Relaxed structures: Zr2Ti2GeSi

In Zr2Ti2GeSi, one Si atom in 4 was replaced by Al, Ga or In. All runs used one cell of 24 atoms, in which the atoms and the lattice relaxed.

Zr2Ti2GeSi (P4mm), relaxed in r2SCAN (our DFT code):
{"group": "P4mm", "cell": {"a": 3.813, "c": 7.378}, "sites": [["Ge", "1a", 0, 0, 0.613], ["Si", "1b", 0.5, 0.5, 0.0969], ["Ti", "2c", 0, 0.5, 0.3507], ["Zr", "1a", 0, 0, 0.0009], ["Zr", "1b", 0.5, 0.5, 0.7146]]}

Zr2Ti2GeSi (P4mm), relaxed in PBEsol (our DFT code):
{"group": "P4mm", "cell": {"a": 3.768, "c": 7.345}, "sites": [["Ge", "1a", 0, 0, 0.6137], ["Si", "1b", 0.5, 0.5, 0.096], ["Ti", "2c", 0, 0.5, 0.3511], ["Zr", "1a", 0, 0, 0.9992], ["Zr", "1b", 0.5, 0.5, 0.7158]]}

Zr2Ti2GeSi (P4mm), relaxed in SOGGA (VASP):
{"group": "P4mm", "cell": {"a": 3.76, "c": 7.333}, "sites": [["Ge", "1a", 0, 0, 0.6134], ["Si", "1b", 0.5, 0.5, 0.0962], ["Ti", "2c", 0, 0.5, 0.3512], ["Zr", "1a", 0, 0, 0.999], ["Zr", "1b", 0.5, 0.5, 0.7159]]}

Zr2Ti2GeSi (P4mm), relaxed in HSE06 (our DFT code):
{"group": "P4mm", "cell": {"a": 3.812, "c": 7.328}, "sites": [["Ge", "1a", 0, 0, 0.6128], ["Si", "1b", 0.5, 0.5, 0.0974], ["Ti", "2c", 0, 0.5, 0.3504], ["Zr", "1a", 0, 0, 0.0023], ["Zr", "1b", 0.5, 0.5, 0.7135]]}

Al substituting for Si in Zr2Ti2GeSi (P4mm), 1 in 4, relaxed in r2SCAN (our DFT code):
{"group": "I4mm", "cell": {"a": 7.655, "c": 14.796}, "sites": [["Al", "2a", 0, 0, 0.7042], ["Ge", "8c", 0.2499, 0.2499, 0.4429], ["Si", "2a", 0, 0, 0.2016], ["Si", "4b", 0, 0.5, 0.202], ["Ti", "8d", 0, 0.2499, 0.0744], ["Ti", "8d", 0, 0.2525, 0.5733], ["Zr", "2a", 0, 0, 0.3932], ["Zr", "2a", 0, 0, 0.8963], ["Zr", "4b", 0, 0.5, 0.393], ["Zr", "8c", 0.2463, 0.2463, 0.2496]]}

Al substituting for Si in Zr2Ti2GeSi (P4mm), 1 in 4, relaxed in PBEsol (our DFT code):
{"group": "I4mm", "cell": {"a": 7.568, "c": 14.725}, "sites": [["Al", "2a", 0, 0, 0.7046], ["Ge", "8c", 0.2499, 0.2499, 0.4426], ["Si", "2a", 0, 0, 0.202], ["Si", "4b", 0, 0.5, 0.2024], ["Ti", "8d", 0, 0.25, 0.0743], ["Ti", "8d", 0, 0.2525, 0.573], ["Zr", "2a", 0, 0, 0.3927], ["Zr", "2a", 0, 0, 0.896], ["Zr", "4b", 0, 0.5, 0.3924], ["Zr", "8c", 0.246, 0.246, 0.2505]]}

Al substituting for Si in Zr2Ti2GeSi (P4mm), 1 in 4, relaxed in SOGGA (VASP):
{"group": "I4mm", "cell": {"a": 7.552, "c": 14.703}, "sites": [["Al", "2a", 0, 0, 0.7046], ["Ge", "8c", 0.2499, 0.2499, 0.4428], ["Si", "2a", 0, 0, 0.2018], ["Si", "4b", 0, 0.5, 0.2023], ["Ti", "8d", 0, 0.2501, 0.0742], ["Ti", "8d", 0, 0.2525, 0.5729], ["Zr", "2a", 0, 0, 0.3926], ["Zr", "2a", 0, 0, 0.896], ["Zr", "4b", 0, 0.5, 0.3924], ["Zr", "8c", 0.2459, 0.2459, 0.2506]]}

Al substituting for Si in Zr2Ti2GeSi (P4mm), 1 in 4, relaxed in HSE06 (our DFT code):
{"group": "I4mm", "cell": {"a": 7.658, "c": 14.687}, "sites": [["Al", "2a", 0, 0, 0.7043], ["Ge", "8c", 0.2498, 0.2498, 0.443], ["Si", "2a", 0, 0, 0.2013], ["Si", "4b", 0, 0.5, 0.2017], ["Ti", "8d", 0, 0.2503, 0.0745], ["Ti", "8d", 0, 0.2524, 0.5736], ["Zr", "2a", 0, 0, 0.3939], ["Zr", "2a", 0, 0, 0.8973], ["Zr", "4b", 0, 0.5, 0.3936], ["Zr", "8c", 0.2463, 0.2463, 0.2487]]}

Ga substituting for Si in Zr2Ti2GeSi (P4mm), 1 in 4, relaxed in r2SCAN (our DFT code):
{"group": "I4mm", "cell": {"a": 7.644, "c": 14.773}, "sites": [["Ga", "2a", 0, 0, 0.7033], ["Ge", "8c", 0.2496, 0.2496, 0.9429], ["Si", "2a", 0, 0, 0.2022], ["Si", "4b", 0, 0.5, 0.2021], ["Ti", "8d", 0, 0.2496, 0.075], ["Ti", "8d", 0, 0.2521, 0.5731], ["Zr", "2a", 0, 0, 0.3938], ["Zr", "2a", 0, 0, 0.8947], ["Zr", "4b", 0, 0.5, 0.3931], ["Zr", "8c", 0.2478, 0.2478, 0.2495]]}

Ga substituting for Si in Zr2Ti2GeSi (P4mm), 1 in 4, relaxed in PBEsol (our DFT code):
{"group": "I4mm", "cell": {"a": 7.559, "c": 14.697}, "sites": [["Ga", "2a", 0, 0, 0.7036], ["Ge", "8c", 0.2497, 0.2497, 0.9426], ["Si", "2a", 0, 0, 0.2026], ["Si", "4b", 0, 0.5, 0.2026], ["Ti", "8d", 0, 0.2497, 0.0747], ["Ti", "8d", 0, 0.252, 0.573], ["Zr", "2a", 0, 0, 0.3932], ["Zr", "2a", 0, 0, 0.8942], ["Zr", "4b", 0, 0.5, 0.3925], ["Zr", "8c", 0.2477, 0.2477, 0.2503]]}

Ga substituting for Si in Zr2Ti2GeSi (P4mm), 1 in 4, relaxed in SOGGA (VASP):
{"group": "I4mm", "cell": {"a": 7.543, "c": 14.673}, "sites": [["Ga", "2a", 0, 0, 0.7035], ["Ge", "8c", 0.2497, 0.2497, 0.9428], ["Si", "2a", 0, 0, 0.2024], ["Si", "4b", 0, 0.5, 0.2024], ["Ti", "8d", 0, 0.2497, 0.0747], ["Ti", "8d", 0, 0.252, 0.573], ["Zr", "2a", 0, 0, 0.3932], ["Zr", "2a", 0, 0, 0.8942], ["Zr", "4b", 0, 0.5, 0.3925], ["Zr", "8c", 0.2478, 0.2478, 0.2504]]}

Ga substituting for Si in Zr2Ti2GeSi (P4mm), 1 in 4, relaxed in HSE06 (our DFT code):
{"group": "I4mm", "cell": {"a": 7.647, "c": 14.672}, "sites": [["Ga", "2a", 0, 0, 0.7032], ["Ge", "8c", 0.2494, 0.2494, 0.943], ["Si", "2a", 0, 0, 0.2021], ["Si", "4b", 0, 0.5, 0.2018], ["Ti", "8d", 0, 0.2496, 0.0754], ["Ti", "8d", 0, 0.2525, 0.5729], ["Zr", "2a", 0, 0, 0.3947], ["Zr", "2a", 0, 0, 0.8953], ["Zr", "4b", 0, 0.5, 0.3938], ["Zr", "8c", 0.2477, 0.2477, 0.2487]]}

In substituting for Si in Zr2Ti2GeSi (P4mm), 1 in 4, relaxed in r2SCAN (our DFT code):
{"group": "I4mm", "cell": {"a": 7.689, "c": 14.854}, "sites": [["Ge", "8c", 0.2495, 0.2495, 0.9427], ["In", "2a", 0, 0, 0.7054], ["Si", "2a", 0, 0, 0.2016], ["Si", "4b", 0, 0.5, 0.2019], ["Ti", "8d", 0, 0.2488, 0.0752], ["Ti", "8d", 0, 0.2566, 0.5703], ["Zr", "2a", 0, 0, 0.3943], ["Zr", "2a", 0, 0, 0.8999], ["Zr", "4b", 0, 0.5, 0.3933], ["Zr", "8c", 0.2418, 0.2418, 0.2505]]}

In substituting for Si in Zr2Ti2GeSi (P4mm), 1 in 4, relaxed in PBEsol (our DFT code):
{"group": "I4mm", "cell": {"a": 7.602, "c": 14.78}, "sites": [["Ge", "8c", 0.2495, 0.2495, 0.9425], ["In", "2a", 0, 0, 0.7053], ["Si", "2a", 0, 0, 0.2019], ["Si", "4b", 0, 0.5, 0.2023], ["Ti", "8d", 0, 0.249, 0.075], ["Ti", "8d", 0, 0.2566, 0.5702], ["Zr", "2a", 0, 0, 0.3938], ["Zr", "2a", 0, 0, 0.8991], ["Zr", "4b", 0, 0.5, 0.3927], ["Zr", "8c", 0.2418, 0.2418, 0.2514]]}

In substituting for Si in Zr2Ti2GeSi (P4mm), 1 in 4, relaxed in SOGGA (VASP):
{"group": "I4mm", "cell": {"a": 7.584, "c": 14.756}, "sites": [["Ge", "8c", 0.2495, 0.2495, 0.9426], ["In", "2a", 0, 0, 0.7052], ["Si", "2a", 0, 0, 0.2018], ["Si", "4b", 0, 0.5, 0.2022], ["Ti", "8d", 0, 0.249, 0.0749], ["Ti", "8d", 0, 0.2565, 0.5702], ["Zr", "2a", 0, 0, 0.3937], ["Zr", "2a", 0, 0, 0.899], ["Zr", "4b", 0, 0.5, 0.3926], ["Zr", "8c", 0.2419, 0.2419, 0.2515]]}

In substituting for Si in Zr2Ti2GeSi (P4mm), 1 in 4, relaxed in HSE06 (our DFT code):
{"group": "I4mm", "cell": {"a": 7.688, "c": 14.758}, "sites": [["Ge", "8c", 0.2493, 0.2493, 0.9428], ["In", "2a", 0, 0, 0.7054], ["Si", "2a", 0, 0, 0.2015], ["Si", "4b", 0, 0.5, 0.2016], ["Ti", "8d", 0, 0.2487, 0.0756], ["Ti", "8d", 0, 0.2565, 0.57], ["Zr", "2a", 0, 0, 0.3952], ["Zr", "2a", 0, 0, 0.9004], ["Zr", "4b", 0, 0.5, 0.3941], ["Zr", "8c", 0.2419, 0.2419, 0.2497]]}
